Relaxed structures: TaMo3S6Se2

Biaxial strain was applied to TaMo3S6Se2 in the (001) plane. Positive strain is tensile. Indices refer to the conventional cell of the ordered crystal (Pm). The atoms and the rest of the lattice relaxed, so that the only stress is the imposed one.

TaMo3S6Se2 (Pm), -2% biaxial strain in the (001) plane, relaxed in PBE+D3(BJ) (VASP):
{"group": "Pm", "cell": {"a": 5.463, "b": 3.155, "c": 12.297, "beta": 90.2}, "sites": [["Mo", "1a", 0.6666, 0, 0.7504], ["Mo", "1b", 0.1665, 0.5, 0.7498], ["Mo", "1b", 0.8337, 0.5, 0.2502], ["S", "1a", 0.333, 0, 0.8772], ["S", "1a", 0.3332, 0, 0.6231], ["S", "1a", 0.6715, 0, 0.3769], ["S", "1b", 0.1627, 0.5, 0.1212], ["S", "1b", 0.8312, 0.5, 0.623], ["S", "1b", 0.8354, 0.5, 0.8771], ["Se", "1a", 0.6692, 0, 0.1067], ["Se", "1b", 0.1641, 0.5, 0.395], ["Ta", "1a", 0.3328, 0, 0.2494]]}

TaMo3S6Se2 (Pm), -1% biaxial strain in the (001) plane, relaxed in PBE+D3(BJ) (VASP):
{"group": "Pm", "cell": {"a": 5.518, "b": 3.188, "c": 12.242, "beta": 90.21}, "sites": [["Mo", "1a", 0.6663, 0, 0.7503], ["Mo", "1b", 0.1663, 0.5, 0.7497], ["Mo", "1b", 0.834, 0.5, 0.2501], ["S", "1a", 0.3328, 0, 0.6234], ["S", "1a", 0.3328, 0, 0.8769], ["S", "1a", 0.6717, 0, 0.3764], ["S", "1b", 0.1629, 0.5, 0.1218], ["S", "1b", 0.831, 0.5, 0.6232], ["S", "1b", 0.835, 0.5, 0.8767], ["Se", "1a", 0.67, 0, 0.1074], ["Se", "1b", 0.1646, 0.5, 0.3944], ["Ta", "1a", 0.3325, 0, 0.2497]]}

TaMo3S6Se2 (Pm), +1% biaxial strain in the (001) plane, relaxed in PBE+D3(BJ) (VASP):
{"group": "Pm", "cell": {"a": 5.63, "b": 3.252, "c": 12.16, "beta": 90.21}, "sites": [["Mo", "1a", 0.6662, 0, 0.7503], ["Mo", "1b", 0.1662, 0.5, 0.7499], ["Mo", "1b", 0.8345, 0.5, 0.2499], ["S", "1a", 0.3326, 0, 0.6243], ["S", "1a", 0.3329, 0, 0.876], ["S", "1a", 0.6716, 0, 0.375], ["S", "1b", 0.163, 0.5, 0.1232], ["S", "1b", 0.831, 0.5, 0.624], ["S", "1b", 0.8347, 0.5, 0.8759], ["Se", "1a", 0.6707, 0, 0.1085], ["Se", "1b", 0.1646, 0.5, 0.3932], ["Ta", "1a", 0.3321, 0, 0.2498]]}

TaMo3S6Se2 (Pm), +2% biaxial strain in the (001) plane, relaxed in PBE+D3(BJ) (VASP):
{"group": "Pm", "cell": {"a": 5.686, "b": 3.284, "c": 12.124, "beta": 90.21}, "sites": [["Mo", "1a", 0.6662, 0, 0.7503], ["Mo", "1b", 0.1661, 0.5, 0.7499], ["Mo", "1b", 0.8348, 0.5, 0.2498], ["S", "1a", 0.3325, 0, 0.6247], ["S", "1a", 0.3329, 0, 0.8756], ["S", "1a", 0.6715, 0, 0.3742], ["S", "1b", 0.163, 0.5, 0.1239], ["S", "1b", 0.831, 0.5, 0.6245], ["S", "1b", 0.8345, 0.5, 0.8754], ["Se", "1a", 0.6711, 0, 0.1091], ["Se", "1b", 0.1646, 0.5, 0.3927], ["Ta", "1a", 0.3319, 0, 0.2498]]}

TaMo3S6Se2 (Pm), +2% biaxial strain in the (001) plane, other dimensions held, relaxed in PBE+D3(BJ) (VASP):
{"group": "Pm", "cell": {"a": 5.686, "b": 3.284, "c": 12.197, "beta": 90.21}, "sites": [["Mo", "1a", 0.6662, 0, 0.7502], ["Mo", "1b", 0.1661, 0.5, 0.7499], ["Mo", "1b", 0.8348, 0.5, 0.2498], ["S", "1a", 0.3325, 0, 0.6254], ["S", "1a", 0.333, 0, 0.8749], ["S", "1a", 0.6716, 0, 0.3735], ["S", "1b", 0.1631, 0.5, 0.1247], ["S", "1b", 0.8311, 0.5, 0.6251], ["S", "1b", 0.8345, 0.5, 0.8747], ["Se", "1a", 0.671, 0, 0.1098], ["Se", "1b", 0.1645, 0.5, 0.3921], ["Ta", "1a", 0.3318, 0, 0.2499]]}
